Relaxed structures: BaTiO3

One point defect at a time was put into BaTiO3: O vacancy (next to 1 Ti); H interstitial. The perfect cell has 30 atoms. Its lattice was held, and the atoms relaxed.

A neutral O vacancy (next to 1 Ti) in BaTiO3 (Amm2), 30-atom cell, spin-polarized, relaxed in PBE (Quantum ESPRESSO):
29
Lattice="-3.977 0 5.851 -3.977 0 -5.851 0 -8.6979 2.9255" pbc="T T T"
O -4.011 -5.804 -3.015
Ba -3.973 -2.923 -2.894
Ti -5.965 -0.032 -2.819
O -5.965 -1.39 -1.558
O -1.988 -1.319 -1.562
O -3.973 -2.873 -0.052
O -3.945 -8.632 -0.041
Ba -3.965 -5.814 0.04
Ba -3.97 -0.026 -0.003
Ti -5.965 -2.981 0.065
Ti -1.988 -2.929 0.136
O -5.965 -7.269 1.382
O -5.965 -4.299 1.384
O -1.988 -4.32 1.394
O -1.988 -1.472 1.42
O -5.965 -1.443 1.389
O -3.943 -5.804 2.836
Ti -5.965 -0.2 2.804
Ti -5.965 -5.831 3.026
Ba -3.981 -2.923 2.957
Ti -1.988 -5.729 3.128
O -1.988 -7.197 4.242
O -5.965 -7.2 4.317
O -5.965 -4.394 4.303
O -1.988 -4.322 4.371
O -4.009 -8.632 5.81
O -3.981 -2.873 5.799
Ba -3.984 -0.026 5.848
Ba -3.989 -5.814 5.891

A neutral H interstitial in BaTiO3 (Amm2), 30-atom cell, relaxed in PBE (Quantum ESPRESSO):
31
Lattice="-3.977 0 5.851 -3.977 0 -5.851 0 -8.6979 2.9255" pbc="T T T"
O -3.955 -5.821 -2.979
O -3.968 -0.024 -2.99
Ba -3.967 -8.685 -2.906
Ba -3.914 -2.851 -2.916
Ti -5.954 -0.033 -2.762
O -1.952 -1.453 -1.484
O -5.95 -1.444 -1.51
O -3.943 -2.936 -0.075
Ba -4.004 -0.099 -0.067
Ti -1.951 -8.592 0.033
Ba -3.966 -5.779 0.014
Ti -1.961 -2.769 0.003
Ti -5.938 -2.903 0.112
O -5.945 -7.332 1.401
O -1.949 -7.295 1.356
O -5.904 -4.358 1.429
O -1.972 -4.356 1.445
O -5.936 -1.522 1.368
O -1.965 -1.52 1.375
O -3.94 -0.021 2.841
O -3.904 -5.911 2.938
Ti -1.905 -5.575 2.86
Ba -3.963 -2.864 2.94
Ti -5.898 -5.785 3.04
H -2.907 -7.053 4.156
O -5.922 -4.431 4.308
O -1.951 -4.384 4.285
O -5.943 -7.256 4.359
O -1.964 -7.264 4.356
O -3.946 -2.945 5.801
Ba -3.962 -5.704 5.948
